Relaxed structures: WO3

Biaxial strain was applied to WO3 in the (100) plane. Positive strain is tensile. The atoms and the rest of the lattice relaxed, so that the only stress is the imposed one.

WO3 (P4/nmm), -0.5% biaxial strain in the (100) plane, relaxed in PBEsol (VASP):
{"group": "Pmmn", "origin": 2, "cell": {"a": 5.311, "b": 5.361, "c": 3.894}, "sites": [["O", "2b", 0.25, 0.75, 0.4872], ["O", "4c", 0, 0, 0], ["W", "2b", 0.25, 0.75, 0.9427]]}

WO3 (P4/nmm), -1% biaxial strain in the (100) plane, relaxed in PBEsol (VASP):
{"group": "Pmmn", "origin": 2, "cell": {"a": 5.284, "b": 5.386, "c": 3.875}, "sites": [["O", "2b", 0.25, 0.75, 0.4862], ["O", "4c", 0, 0, 0], ["W", "2b", 0.25, 0.75, 0.9445]]}

WO3 (P4/nmm), -1.5% biaxial strain in the (100) plane, relaxed in PBEsol (VASP):
{"group": "Pmmn", "origin": 2, "cell": {"a": 5.257, "b": 5.41, "c": 3.855}, "sites": [["O", "2b", 0.25, 0.75, 0.4855], ["O", "4c", 0, 0, 0], ["W", "2b", 0.25, 0.75, 0.9466]]}

WO3 (P4/nmm), -1.5% biaxial strain in the (100) plane, other dimensions held, relaxed in PBEsol (VASP):
{"group": "Pmmn", "origin": 2, "cell": {"a": 5.257, "b": 5.337, "c": 3.855}, "sites": [["O", "2b", 0.25, 0.75, 0.4818], ["O", "4c", 0, 0, 0], ["W", "2b", 0.25, 0.75, 0.9414]]}
